Relaxed structures: Hf2Ir2CoNiAl2

In Hf2Ir2CoNiAl2, a fraction x of the Al atoms was replaced by Ga. Every composition used one cell of 16 atoms with 4 of these sites, and the atoms and the lattice relaxed.

Hf2Ir2CoNiAl2 (P-4m2), spin-polarized, relaxed in PBEsol (VASP):
{"group": "P-4m2", "cell": {"a": 4.348, "c": 6.168}, "sites": [["Al", "2g", 0, 0.5, 0.2494], ["Co", "1a", 0, 0, 0], ["Hf", "2g", 0, 0.5, 0.75], ["Ir", "1b", 0.5, 0.5, 0], ["Ir", "1d", 0, 0, 0.5], ["Ni", "1c", 0.5, 0.5, 0.5]]}

Hf2Ir2CoNiGa2 (P-4m2), spin-polarized, relaxed in PBEsol (VASP):
{"group": "P-4m2", "cell": {"a": 4.351, "c": 6.155}, "sites": [["Co", "1a", 0, 0, 0], ["Ga", "2g", 0, 0.5, 0.2493], ["Hf", "2g", 0, 0.5, 0.7498], ["Ir", "1b", 0.5, 0.5, 0], ["Ir", "1d", 0, 0, 0.5], ["Ni", "1c", 0.5, 0.5, 0.5]]}
